Crystal record: TaNbCSe2 (C2/m)

This crystal was built from Nb2CSe2 (C2/m) by replacing 50% of the Nb by Ta in an ordered pattern.

The geometry is from r2SCAN+D3(BJ) (our DFT code, 500 eV cutoff) under symmetry constraints. Values from the hybrid HSE06+D3(BJ) (our DFT code), rVV10 (our DFT code) and BEEF-vdW (VASP) follow a separate relaxation.

Computing times, on virtual CPUs of a shared AMD EPYC server
Method | k-points | One run
r2SCAN+D3(BJ) (our DFT code) | 10×6×10 | 97 s on 2 CPUs
rVV10 (our DFT code) | 10×6×10 | 2 min on 1 CPU
BEEF-vdW (VASP) | 10×6×10 | not given
r2SCAN+D3(BJ)+SOC (our DFT code) | 10×6×10 | 2.1 min on 8 CPUs
HSE06+D3(BJ) (our DFT code) | 10×6×10 | 63 s on 16 CPUs
One run is the wall time to compute the 10-atom cell from scratch, at fixed geometry with those k-points, plus any analysis of its bands, orbitals and charges, which differs between methods.

The formation energy's elemental references include diamond-cubic C. HSE06+D3(BJ) (our DFT code): In tests on layered crystals, this functional made a layer's own lattice about 1% too small, and put the layers about 3% too close. HSE06+D3(BJ) tends to make a metal's bands too wide and its moments too large, so a GGA is often nearer to measurement. BEEF-vdW is a GGA with nonlocal correlation for dispersion forces, fitted with surface chemistry in mind. The density of states is a broadened average over interpolated bands, and can be 20% or more from the value at the Fermi level itself.

Formation energy (eV/atom): r2SCAN+D3(BJ) gives −0.930, HSE06+D3(BJ) gives −0.943, rVV10 gives −0.752, BEEF-vdW gives −0.794
Volume per atom (Å³): r2SCAN+D3(BJ) gives 17.30, HSE06+D3(BJ) gives 16.19, rVV10 gives 17.93, BEEF-vdW gives 18.54
Bulk modulus (GPa): rVV10 gives 68
Density of states within 0.4 eV of E_F (states/eV per atom): r2SCAN+D3(BJ) gives 0.22, HSE06+D3(BJ) gives 0.17, rVV10 gives 0.25, BEEF-vdW gives 0.23
Shear modulus (GPa): rVV10 gives 36

It has no band gap in r2SCAN+D3(BJ), and the states at the Fermi level are mainly Nb d, Se p and Ta d. It has none in HSE06+D3(BJ) either.

At 0 K, r2SCAN+D3(BJ) finds no imaginary vibration at the zone centre.

The crystal is monoclinic, C2/m (No. 12), with a = 18.221 Å, b = 3.319 Å, c = 5.754 Å, β = 96.0°. Its sites are C 2a (0, 0, 0), 2d (0, 1/2, 1/2); Se 4i (0.3386, 0, 0.115), 4i (0.1617, 0, 0.388); Ta 4i (0.0635, 0, 0.689); Nb 4i (0.5639, 0, 0.187).